Relaxed structures: CaLa

In CaLa, every Ca atom was replaced by Mg, Sc or Sr. Each began in the structure of CaLa, and the atoms and the lattice relaxed within its symmetry.

CaLa (P4/nmm), relaxed in PBEsol (our DFT code):
{"group": "P4/nmm", "origin": 2, "cell": {"a": 3.716, "c": 10.824}, "sites": [["Ca", "2c", 0.25, 0.25, 0.867], ["La", "2c", 0.25, 0.25, 0.3902]]}

CaLa (P4/nmm), relaxed in LDA (Quantum ESPRESSO):
{"group": "P4/nmm", "origin": 2, "cell": {"a": 3.656, "c": 10.615}, "sites": [["Ca", "2c", 0.25, 0.25, 0.8675], ["La", "2c", 0.25, 0.25, 0.3899]]}

CaLa (P4/nmm), relaxed in revTPSS (VASP):
{"group": "P4/nmm", "origin": 2, "cell": {"a": 3.761, "c": 10.945}, "sites": [["Ca", "2c", 0.25, 0.25, 0.8675], ["La", "2c", 0.25, 0.25, 0.3891]]}

CaLa (P4/nmm), relaxed in mBEEF (VASP):
{"group": "P4/nmm", "origin": 2, "cell": {"a": 3.793, "c": 11.234}, "sites": [["Ca", "2c", 0.25, 0.25, 0.8672], ["La", "2c", 0.25, 0.25, 0.3926]]}

MgLa (P4/nmm), relaxed in PBEsol (our DFT code):
{"group": "P4/nmm", "origin": 2, "cell": {"a": 3.542, "c": 9.237}, "sites": [["La", "2c", 0.25, 0.25, 0.3566], ["Mg", "2c", 0.25, 0.25, 0.9012]]}

MgLa (P4/nmm), relaxed in LDA (Quantum ESPRESSO):
{"group": "P4/nmm", "origin": 2, "cell": {"a": 3.482, "c": 9.183}, "sites": [["La", "2c", 0.25, 0.25, 0.3566], ["Mg", "2c", 0.25, 0.25, 0.9015]]}

MgLa (P4/nmm), relaxed in revTPSS (VASP):
{"group": "P4/nmm", "origin": 2, "cell": {"a": 3.57, "c": 9.3}, "sites": [["La", "2c", 0.25, 0.25, 0.3538], ["Mg", "2c", 0.25, 0.25, 0.9032]]}

MgLa (P4/nmm), relaxed in mBEEF (VASP):
{"group": "P4/nmm", "origin": 2, "cell": {"a": 3.487, "c": 9.813}, "sites": [["La", "2c", 0.25, 0.25, 0.3506], ["Mg", "2c", 0.25, 0.25, 0.9023]]}

ScLa (P4/nmm), unstable to distortion according to a learned potential, relaxed in PBEsol (our DFT code):
{"group": "P4/nmm", "origin": 2, "cell": {"a": 3.525, "c": 9.215}, "sites": [["La", "2c", 0.25, 0.25, 0.3671], ["Sc", "2c", 0.25, 0.25, 0.8946]]}

ScLa (P4/nmm), unstable to distortion according to a learned potential, relaxed in LDA (Quantum ESPRESSO):
{"group": "P4/nmm", "origin": 2, "cell": {"a": 3.477, "c": 9.09}, "sites": [["La", "2c", 0.25, 0.25, 0.3652], ["Sc", "2c", 0.25, 0.25, 0.8946]]}

ScLa (P4/nmm), unstable to distortion according to a learned potential, relaxed in revTPSS (VASP):
{"group": "P4/nmm", "origin": 2, "cell": {"a": 3.571, "c": 9.223}, "sites": [["La", "2c", 0.25, 0.25, 0.3649], ["Sc", "2c", 0.25, 0.25, 0.8956]]}

ScLa (P4/nmm), unstable to distortion according to a learned potential, relaxed in mBEEF (VASP):
{"group": "P4/nmm", "origin": 2, "cell": {"a": 3.646, "c": 9.109}, "sites": [["La", "2c", 0.25, 0.25, 0.3685], ["Sc", "2c", 0.25, 0.25, 0.8983]]}

SrLa (P4/nmm), relaxed in LDA (Quantum ESPRESSO):
{"group": "P4/nmm", "origin": 2, "cell": {"a": 3.768, "c": 11.187}, "sites": [["La", "2c", 0.25, 0.25, 0.3988], ["Sr", "2c", 0.25, 0.25, 0.8576]]}

SrLa (P4/nmm), relaxed in revTPSS (VASP):
{"group": "P4/nmm", "origin": 2, "cell": {"a": 3.892, "c": 11.514}, "sites": [["La", "2c", 0.25, 0.25, 0.3984], ["Sr", "2c", 0.25, 0.25, 0.8571]]}

SrLa (P4/nmm), relaxed in mBEEF (VASP):
{"group": "P4/nmm", "origin": 2, "cell": {"a": 3.956, "c": 11.694}, "sites": [["La", "2c", 0.25, 0.25, 0.402], ["Sr", "2c", 0.25, 0.25, 0.856]]}

SrLa (P4/nmm), held on the lattice of CaLa, relaxed in PBEsol (our DFT code):
{"group": "P4/nmm", "origin": 2, "cell": {"a": 3.716, "c": 10.824}, "sites": [["La", "2c", 0.25, 0.25, 0.3976], ["Sr", "2c", 0.25, 0.25, 0.8593]]}

SrLa (P4/nmm), held on the lattice of CaLa, relaxed in LDA (Quantum ESPRESSO):
{"group": "P4/nmm", "origin": 2, "cell": {"a": 3.656, "c": 10.615}, "sites": [["La", "2c", 0.25, 0.25, 0.3966], ["Sr", "2c", 0.25, 0.25, 0.8597]]}

SrLa (P4/nmm), held on the lattice of CaLa, relaxed in revTPSS (VASP):
{"group": "P4/nmm", "origin": 2, "cell": {"a": 3.761, "c": 10.946}, "sites": [["La", "2c", 0.25, 0.25, 0.3966], ["Sr", "2c", 0.25, 0.25, 0.8595]]}

SrLa (P4/nmm), held on the lattice of CaLa, relaxed in mBEEF (VASP):
{"group": "P4/nmm", "origin": 2, "cell": {"a": 3.793, "c": 11.23}, "sites": [["La", "2c", 0.25, 0.25, 0.4015], ["Sr", "2c", 0.25, 0.25, 0.8574]]}
